Trigonal Ti2N2O from first principles

Ti2N2O was built from Ti2N2S (P-3m1) by replacing S by O.

r2SCAN: meta-GGA DFT (our DFT code), gave the structure
HSE06: hybrid DFT (our DFT code), relaxed for itself
PBEsol: plane-wave DFT (our DFT code), relaxed for itself

Computing times, on virtual CPUs of a shared AMD EPYC server
Method | k-points | One run
r2SCAN (our DFT code) | 13×13×6 | 33 s on 1 CPU
PBEsol (our DFT code) | 13×13×6 | 26 s on 1 CPU
TM (VASP) | 13×13×6 | not given
r2SCAN+D3(BJ) (our DFT code) | 13×13×6 | 36 s on 1 CPU
HSE06 (our DFT code) | 12×12×6 | 40 s on 4 CPUs
RPA@r2SCAN (VASP) | n/a | not given
One run is the wall time to compute the 5-atom cell from scratch, at fixed geometry with those k-points, plus any analysis of its bands, orbitals and charges, which differs between methods. The RPA's time for a cell covers about twenty starts of its program, on the primitive cell and several k-meshes, which count as one run.

A machine-learned potential finds that this structure, once disturbed, distorts and gains at least 63 meV per atom.

The crystal is trigonal (P-3m1). Its primitive cell in fractional coordinates:
a, b, c = 3.266, 3.266, 5.372 Å; α, β, γ = 90°, 90°, 120°
N 0.3333 0.6667 0.6505
N 0.6667 0.3333 0.3495
O 0 0 0
Ti 0.3333 0.6667 0.2659
Ti 0.6667 0.3333 0.7341

Ti has 4 N at 1.94 to 2.07 and 3 O at 2.37 Å.

Property | r2SCAN | HSE06 | PBEsol
Band gap (eV) | 0.49 | 1.12 | 0.27
Formation energy (eV/atom) | −1.955 | −1.831 | −1.831
Volume per atom (Å³) | 9.92 | 9.80 | 9.76
Harmonic-mean electron mass (m_e) | 0.684 | 0.607 | n/a
Harmonic-mean hole mass (m_e) | 0.29 | 0.31 | n/a
Highest TO phonon at Γ (cm⁻¹) | n/a | 693 | 679

In r2SCAN the gap is indirect; the valence edge is mainly N p and O p; the conduction edge is mainly Ti d.

At 0 K, r2SCAN finds it unstable against strain. The RPA's numerical error is about 5 meV per atom in a crystal with a clear gap and 15 in one without, or at times three times that, so it doesn't resolve smaller differences. In RPA@r2SCAN (VASP), at the r2SCAN geometry, this crystal's formation energy from the elements is −1.740 eV/atom.